Computed properties of Ca2Ga4SnGe (Cmmm)

This crystal was derived from CaGa2Sn (P4/mmm) by replacing 50% of the Sn by Ge in an ordered pattern.

VASP relaxed the cell in r2SCAN, with PBE PAW potentials (Ca_sv, Ga_d, Ge_d, Sn_d), a 500 eV cutoff, Gaussian smearing of 0.1 eV. That geometry also served for the hybrid HSE06 (VASP). A copy was also relaxed with PBEsol (VASP) and the machine-learned potential PET-OMAD-S.

Computing times, on virtual CPUs of a shared Intel Xeon server
Method | k-points | One run
r2SCAN (VASP) | 6×6×9 | not given
r2SCAN (GPAW) | 6×6×9 | 3.2 min on 8 CPUs
PBEsol (VASP) | 6×6×9 | not given
r2SCAN+D3(BJ) (VASP) | 6×6×9 | not given
HSE06 (VASP) | 6×6×8 | not given
HSEsol (VASP) | 6×6×8 | not given
PET-OMAD-S | n/a | under 1 s on 1 CPU
One run is the wall time to compute the 8-atom cell from scratch, at fixed geometry with those k-points, plus any analysis of its bands, orbitals and charges, which differs between methods. HSE06 (VASP) takes its exact exchange from every second k-point along each axis. HSEsol (VASP) takes its exact exchange from every second k-point along each axis.

A machine-learned potential finds that this structure, once disturbed, distorts and gains at least 17 meV per atom. HSE06 tends to make a metal's bands too wide and its moments too large, so a GGA is often nearer to measurement. The density of states is a broadened average over interpolated bands, and can be 20% or more from the value at the Fermi level itself. The k-mesh alone can make changes of about 3% in the density of states, so its trend here is hardly resolved.

The crystal is orthorhombic (Cmmm). Its primitive cell in extended XYZ format, in Å:
8
Lattice="0 -4.3431 4.4025 0 -4.3431 -4.4025 4.4207 0 0" pbc="T T T"
Ca 0 -8.584 0
Ca 0 -4.445 0
Ga 0 -2.172 -2.179
Ga 0 -2.172 2.179
Ga 2.21 -4.343 -2.201
Ga 2.21 -4.343 2.201
Ge 2.21 -6.515 0
Sn 2.21 -2.172 0

Method | Formation energy (eV/atom) | Volume per atom (Å³) | Bulk modulus (GPa) | Density of states within 0.4 eV of E_F (states/eV per atom)
r2SCAN | −0.276 | 21.13 | n/a | 0.40
HSE06 | n/a | n/a | n/a | 0.34
PBEsol | −0.343 | 20.49 | n/a | 0.42
PET-OMAD-S | −0.360 | 20.34 | 51 | n/a

It has no band gap in r2SCAN. It has none in HSE06 or HSEsol either. VdW-DF2 in the program VASP disagrees on the volume per atom, giving 24.85 Å³.

At 0 K, PET-OMAD-S finds a vibration that is very soft or unstable.